Relaxed structures: ScGa2Al3N6

In ScGa2Al3N6, one N atom in 18 (site 4 of 6) was replaced by O, P or S. All runs used one cell of 36 atoms, in which the atoms and the lattice relaxed.

ScGa2Al3N6 (P3m1), relaxed in r2SCAN+rVV10:
{"group": "P3m1", "cell": {"a": 3.185, "c": 15.456}, "sites": [["Al", "1a", 0, 0, 0.4936], ["Al", "1c", "2/3", "1/3", 0.0084], ["Al", "1c", "2/3", "1/3", 0.3346], ["Ga", "1a", 0, 0, 0.1709], ["Ga", "1c", "2/3", "1/3", 0.6562], ["N", "1a", 0, 0, 0.0439], ["N", "1a", 0, 0, 0.3709], ["N", "1a", 0, 0, 0.6976], ["N", "1c", "2/3", "1/3", 0.212], ["N", "1c", "2/3", "1/3", 0.5291], ["N", "1c", "2/3", "1/3", 0.887], ["Sc", "1a", 0, 0, 0.8358]]}

ScGa2Al3N6 (P3m1), relaxed in B3LYP:
{"group": "P3m1", "cell": {"a": 3.208, "c": 15.584}, "sites": [["Al", "1a", 0, 0, 0.5068], ["Al", "1c", "2/3", "1/3", 0.6654], ["Al", "1c", "2/3", "1/3", 0.9921], ["Ga", "1a", 0, 0, 0.8291], ["Ga", "1c", "2/3", "1/3", 0.3437], ["N", "1a", 0, 0, 0.3017], ["N", "1a", 0, 0, 0.629], ["N", "1a", 0, 0, 0.9565], ["N", "1c", "2/3", "1/3", 0.1132], ["N", "1c", "2/3", "1/3", 0.4711], ["N", "1c", "2/3", "1/3", 0.7876], ["Sc", "1a", 0, 0, 0.1638]]}

ScGa2Al3N6 (P3m1), relaxed in HSE06:
{"group": "P3m1", "cell": {"a": 3.191, "c": 15.443}, "sites": [["Al", "1a", 0, 0, 0.5065], ["Al", "1c", "2/3", "1/3", 0.6653], ["Al", "1c", "2/3", "1/3", 0.9918], ["Ga", "1a", 0, 0, 0.8289], ["Ga", "1c", "2/3", "1/3", 0.3436], ["N", "1a", 0, 0, 0.3021], ["N", "1a", 0, 0, 0.6292], ["N", "1a", 0, 0, 0.9563], ["N", "1c", "2/3", "1/3", 0.1134], ["N", "1c", "2/3", "1/3", 0.471], ["N", "1c", "2/3", "1/3", 0.7882], ["Sc", "1a", 0, 0, 0.1637]]}

O substituting for N (site 4 of 6) in ScGa2Al3N6 (P3m1), 1 in 18, spin-polarized, relaxed in r2SCAN:
{"group": "P31m", "cell": {"a": 5.51, "c": 15.69}, "sites": [["Al", "1a", 0, 0, 0.6676], ["Al", "1a", 0, 0, 0.991], ["Al", "2b", "1/3", "2/3", 0.6673], ["Al", "2b", "1/3", "2/3", 0.9911], ["Al", "3c", 0, 0.6613, 0.5095], ["Ga", "1a", 0, 0, 0.327], ["Ga", "2b", "1/3", "2/3", 0.3446], ["Ga", "3c", 0, 0.6666, 0.8298], ["N", "1a", 0, 0, 0.1097], ["N", "1a", 0, 0, 0.7871], ["N", "2b", "1/3", "2/3", 0.1097], ["N", "2b", "1/3", "2/3", 0.473], ["N", "2b", "1/3", "2/3", 0.7869], ["N", "3c", 0, 0.6628, 0.3065], ["N", "3c", 0, 0.6666, 0.9537], ["N", "3c", 0, 0.6674, 0.6291], ["O", "1a", 0, 0, 0.4811], ["Sc", "3c", 0, 0.6663, 0.1619]]}

O substituting for N (site 4 of 6) in ScGa2Al3N6 (P3m1), 1 in 18, spin-polarized, relaxed in PBEsol:
{"group": "P31m", "cell": {"a": 5.514, "c": 15.651}, "sites": [["Al", "1a", 0, 0, 0.6672], ["Al", "1a", 0, 0, 0.9918], ["Al", "2b", "1/3", "2/3", 0.6671], ["Al", "2b", "1/3", "2/3", 0.9917], ["Al", "3c", 0, 0.661, 0.5087], ["Ga", "1a", 0, 0, 0.3286], ["Ga", "2b", "1/3", "2/3", 0.3433], ["Ga", "3c", 0, 0.6667, 0.8301], ["N", "1a", 0, 0, 0.1112], ["N", "1a", 0, 0, 0.7875], ["N", "2b", "1/3", "2/3", 0.1108], ["N", "2b", "1/3", "2/3", 0.472], ["N", "2b", "1/3", "2/3", 0.7874], ["N", "3c", 0, 0.6627, 0.3051], ["N", "3c", 0, 0.6668, 0.9544], ["N", "3c", 0, 0.6672, 0.6289], ["O", "1a", 0, 0, 0.4805], ["Sc", "3c", 0, 0.666, 0.1623]]}

O substituting for N (site 4 of 6) in ScGa2Al3N6 (P3m1), 1 in 18, spin-polarized, relaxed in r2SCAN+rVV10:
{"group": "P31m", "cell": {"a": 5.502, "c": 15.653}, "sites": [["Al", "1a", 0, 0, 0.6676], ["Al", "1a", 0, 0, 0.9912], ["Al", "2b", "1/3", "2/3", 0.6671], ["Al", "2b", "1/3", "2/3", 0.9912], ["Al", "3c", 0, 0.6613, 0.5092], ["Ga", "1a", 0, 0, 0.3278], ["Ga", "2b", "1/3", "2/3", 0.3444], ["Ga", "3c", 0, 0.6665, 0.8298], ["N", "1a", 0, 0, 0.1099], ["N", "1a", 0, 0, 0.7872], ["N", "2b", "1/3", "2/3", 0.1099], ["N", "2b", "1/3", "2/3", 0.4728], ["N", "2b", "1/3", "2/3", 0.7869], ["N", "3c", 0, 0.663, 0.3066], ["N", "3c", 0, 0.6666, 0.9538], ["N", "3c", 0, 0.6676, 0.6289], ["O", "1a", 0, 0, 0.4803], ["Sc", "3c", 0, 0.6662, 0.1623]]}

O substituting for N (site 4 of 6) in ScGa2Al3N6 (P3m1), 1 in 18, spin-polarized, relaxed in B3LYP:
{"group": "P31m", "cell": {"a": 5.543, "c": 15.809}, "sites": [["Al", "1a", 0, 0, 0.6677], ["Al", "1a", 0, 0, 0.9914], ["Al", "2b", "1/3", "2/3", 0.6678], ["Al", "2b", "1/3", "2/3", 0.9912], ["Al", "3c", 0, 0.6608, 0.5105], ["Ga", "1a", 0, 0, 0.3263], ["Ga", "2b", "1/3", "2/3", 0.3442], ["Ga", "3c", 0, 0.6668, 0.8298], ["N", "1a", 0, 0, 0.1098], ["N", "1a", 0, 0, 0.7868], ["N", "2b", "1/3", "2/3", 0.1092], ["N", "2b", "1/3", "2/3", 0.4735], ["N", "2b", "1/3", "2/3", 0.7868], ["N", "3c", 0, 0.6625, 0.305], ["N", "3c", 0, 0.6668, 0.6296], ["N", "3c", 0, 0.6668, 0.9539], ["O", "1a", 0, 0, 0.4834], ["Sc", "3c", 0, 0.6656, 0.1608]]}

O substituting for N (site 4 of 6) in ScGa2Al3N6 (P3m1), 1 in 18, spin-polarized, relaxed in HSE06:
{"group": "P31m", "cell": {"a": 5.513, "c": 15.646}, "sites": [["Al", "1a", 0, 0, 0.6675], ["Al", "1a", 0, 0, 0.9914], ["Al", "2b", "1/3", "2/3", 0.6671], ["Al", "2b", "1/3", "2/3", 0.9912], ["Al", "3c", 0, 0.6609, 0.5094], ["Ga", "1a", 0, 0, 0.3285], ["Ga", "2b", "1/3", "2/3", 0.3441], ["Ga", "3c", 0, 0.6666, 0.8296], ["N", "1a", 0, 0, 0.1106], ["N", "1a", 0, 0, 0.7873], ["N", "2b", "1/3", "2/3", 0.11], ["N", "2b", "1/3", "2/3", 0.4729], ["N", "2b", "1/3", "2/3", 0.787], ["N", "3c", 0, 0.6636, 0.3061], ["N", "3c", 0, 0.6668, 0.9539], ["N", "3c", 0, 0.6675, 0.6291], ["O", "1a", 0, 0, 0.4806], ["Sc", "3c", 0, 0.6658, 0.1615]]}

P substituting for N (site 4 of 6) in ScGa2Al3N6 (P3m1), 1 in 18, relaxed in r2SCAN:
{"group": "P31m", "cell": {"a": 5.602, "c": 15.653}, "sites": [["Al", "1a", 0, 0, 0.6642], ["Al", "1a", 0, 0, 0.9922], ["Al", "2b", "1/3", "2/3", 0.6732], ["Al", "2b", "1/3", "2/3", 0.9902], ["Al", "3c", 0, 0.6185, 0.5134], ["Ga", "1a", 0, 0, 0.3257], ["Ga", "2b", "1/3", "2/3", 0.3411], ["Ga", "3c", 0, 0.6697, 0.8311], ["N", "1a", 0, 0, 0.1123], ["N", "1a", 0, 0, 0.7875], ["N", "2b", "1/3", "2/3", 0.1098], ["N", "2b", "1/3", "2/3", 0.4706], ["N", "2b", "1/3", "2/3", 0.7933], ["N", "3c", 0, 0.6551, 0.6348], ["N", "3c", 0, 0.6563, 0.2956], ["N", "3c", 0, 0.6685, 0.9566], ["P", "1a", 0, 0, 0.4692], ["Sc", "3c", 0, 0.6638, 0.1593]]}

P substituting for N (site 4 of 6) in ScGa2Al3N6 (P3m1), 1 in 18, relaxed in PBEsol:
{"group": "P31m", "cell": {"a": 5.602, "c": 15.629}, "sites": [["Al", "1a", 0, 0, 0.6634], ["Al", "1a", 0, 0, 0.9927], ["Al", "2b", "1/3", "2/3", 0.6733], ["Al", "2b", "1/3", "2/3", 0.9905], ["Al", "3c", 0, 0.6171, 0.513], ["Ga", "1a", 0, 0, 0.325], ["Ga", "2b", "1/3", "2/3", 0.3404], ["Ga", "3c", 0, 0.6701, 0.8313], ["N", "1a", 0, 0, 0.1132], ["N", "1a", 0, 0, 0.7875], ["N", "2b", "1/3", "2/3", 0.1106], ["N", "2b", "1/3", "2/3", 0.4696], ["N", "2b", "1/3", "2/3", 0.7939], ["N", "3c", 0, 0.655, 0.6348], ["N", "3c", 0, 0.6562, 0.2952], ["N", "3c", 0, 0.6686, 0.957], ["P", "1a", 0, 0, 0.4692], ["Sc", "3c", 0, 0.6638, 0.1593]]}

P substituting for N (site 4 of 6) in ScGa2Al3N6 (P3m1), 1 in 18, relaxed in r2SCAN+rVV10:
{"group": "P31m", "cell": {"a": 5.592, "c": 15.626}, "sites": [["Al", "1a", 0, 0, 0.6641], ["Al", "1a", 0, 0, 0.9923], ["Al", "2b", "1/3", "2/3", 0.6733], ["Al", "2b", "1/3", "2/3", 0.9902], ["Al", "3c", 0, 0.6183, 0.5133], ["Ga", "1a", 0, 0, 0.3255], ["Ga", "2b", "1/3", "2/3", 0.3411], ["Ga", "3c", 0, 0.6698, 0.8311], ["N", "1a", 0, 0, 0.1124], ["N", "1a", 0, 0, 0.7874], ["N", "2b", "1/3", "2/3", 0.1098], ["N", "2b", "1/3", "2/3", 0.4704], ["N", "2b", "1/3", "2/3", 0.7934], ["N", "3c", 0, 0.6551, 0.6349], ["N", "3c", 0, 0.6561, 0.2957], ["N", "3c", 0, 0.6685, 0.9566], ["P", "1a", 0, 0, 0.4691], ["Sc", "3c", 0, 0.6638, 0.1594]]}

P substituting for N (site 4 of 6) in ScGa2Al3N6 (P3m1), 1 in 18, relaxed in B3LYP:
{"group": "P31m", "cell": {"a": 5.634, "c": 15.767}, "sites": [["Al", "1a", 0, 0, 0.6652], ["Al", "1a", 0, 0, 0.9926], ["Al", "2b", "1/3", "2/3", 0.673], ["Al", "2b", "1/3", "2/3", 0.9909], ["Al", "3c", 0, 0.6199, 0.5135], ["Ga", "1a", 0, 0, 0.3261], ["Ga", "2b", "1/3", "2/3", 0.3407], ["Ga", "3c", 0, 0.6691, 0.8311], ["N", "1a", 0, 0, 0.1123], ["N", "1a", 0, 0, 0.7877], ["N", "2b", "1/3", "2/3", 0.11], ["N", "2b", "1/3", "2/3", 0.4713], ["N", "2b", "1/3", "2/3", 0.7926], ["N", "3c", 0, 0.6555, 0.6346], ["N", "3c", 0, 0.6566, 0.295], ["N", "3c", 0, 0.6682, 0.9568], ["P", "1a", 0, 0, 0.4692], ["Sc", "3c", 0, 0.6639, 0.159]]}

P substituting for N (site 4 of 6) in ScGa2Al3N6 (P3m1), 1 in 18, relaxed in HSE06:
{"group": "P31m", "cell": {"a": 5.602, "c": 15.617}, "sites": [["Al", "1a", 0, 0, 0.664], ["Al", "1a", 0, 0, 0.9924], ["Al", "2b", "1/3", "2/3", 0.6733], ["Al", "2b", "1/3", "2/3", 0.9903], ["Al", "3c", 0, 0.6174, 0.5135], ["Ga", "1a", 0, 0, 0.3256], ["Ga", "2b", "1/3", "2/3", 0.3407], ["Ga", "3c", 0, 0.6698, 0.831], ["N", "1a", 0, 0, 0.1128], ["N", "1a", 0, 0, 0.7876], ["N", "2b", "1/3", "2/3", 0.1101], ["N", "2b", "1/3", "2/3", 0.4704], ["N", "2b", "1/3", "2/3", 0.7936], ["N", "3c", 0, 0.6549, 0.635], ["N", "3c", 0, 0.6568, 0.2953], ["N", "3c", 0, 0.6686, 0.9567], ["P", "1a", 0, 0, 0.4698], ["Sc", "3c", 0, 0.6637, 0.1588]]}

S substituting for N (site 4 of 6) in ScGa2Al3N6 (P3m1), 1 in 18, spin-polarized, relaxed in r2SCAN:
{"group": "P31m", "cell": {"a": 5.57, "c": 15.838}, "sites": [["Al", "1a", 0, 0, 0.6686], ["Al", "1a", 0, 0, 0.9874], ["Al", "2b", "1/3", "2/3", 0.6727], ["Al", "2b", "1/3", "2/3", 0.9922], ["Al", "3c", 0, 0.623, 0.5155], ["Ga", "1a", 0, 0, 0.3065], ["Ga", "2b", "1/3", "2/3", 0.3431], ["Ga", "3c", 0, 0.6663, 0.8315], ["N", "1a", 0, 0, 0.1023], ["N", "1a", 0, 0, 0.7885], ["N", "2b", "1/3", "2/3", 0.1111], ["N", "2b", "1/3", "2/3", 0.4754], ["N", "2b", "1/3", "2/3", 0.7904], ["N", "3c", 0, 0.6505, 0.3022], ["N", "3c", 0, 0.6616, 0.6338], ["N", "3c", 0, 0.6647, 0.9542], ["S", "1a", 0, 0, 0.4645], ["Sc", "3c", 0, 0.6745, 0.1604]]}

S substituting for N (site 4 of 6) in ScGa2Al3N6 (P3m1), 1 in 18, spin-polarized, relaxed in PBEsol:
{"group": "P31m", "cell": {"a": 5.576, "c": 15.806}, "sites": [["Al", "1a", 0, 0, 0.6679], ["Al", "1a", 0, 0, 0.9919], ["Al", "2b", "1/3", "2/3", 0.6734], ["Al", "2b", "1/3", "2/3", 0.9913], ["Al", "3c", 0, 0.6186, 0.5152], ["Ga", "1a", 0, 0, 0.3144], ["Ga", "2b", "1/3", "2/3", 0.34], ["Ga", "3c", 0, 0.6685, 0.8321], ["N", "1a", 0, 0, 0.1099], ["N", "1a", 0, 0, 0.788], ["N", "2b", "1/3", "2/3", 0.1092], ["N", "2b", "1/3", "2/3", 0.4729], ["N", "2b", "1/3", "2/3", 0.7917], ["N", "3c", 0, 0.658, 0.2997], ["N", "3c", 0, 0.6607, 0.6336], ["N", "3c", 0, 0.6676, 0.9552], ["S", "1a", 0, 0, 0.4666], ["Sc", "3c", 0, 0.6653, 0.1589]]}

S substituting for N (site 4 of 6) in ScGa2Al3N6 (P3m1), 1 in 18, spin-polarized, relaxed in r2SCAN+rVV10:
{"group": "P31m", "cell": {"a": 5.56, "c": 15.808}, "sites": [["Al", "1a", 0, 0, 0.6686], ["Al", "1a", 0, 0, 0.9874], ["Al", "2b", "1/3", "2/3", 0.6727], ["Al", "2b", "1/3", "2/3", 0.9922], ["Al", "3c", 0, 0.623, 0.5153], ["Ga", "1a", 0, 0, 0.3064], ["Ga", "2b", "1/3", "2/3", 0.3431], ["Ga", "3c", 0, 0.6663, 0.8315], ["N", "1a", 0, 0, 0.1024], ["N", "1a", 0, 0, 0.7885], ["N", "2b", "1/3", "2/3", 0.1112], ["N", "2b", "1/3", "2/3", 0.4751], ["N", "2b", "1/3", "2/3", 0.7904], ["N", "3c", 0, 0.6504, 0.3022], ["N", "3c", 0, 0.6617, 0.6337], ["N", "3c", 0, 0.6646, 0.9542], ["S", "1a", 0, 0, 0.4642], ["Sc", "3c", 0, 0.6744, 0.1606]]}
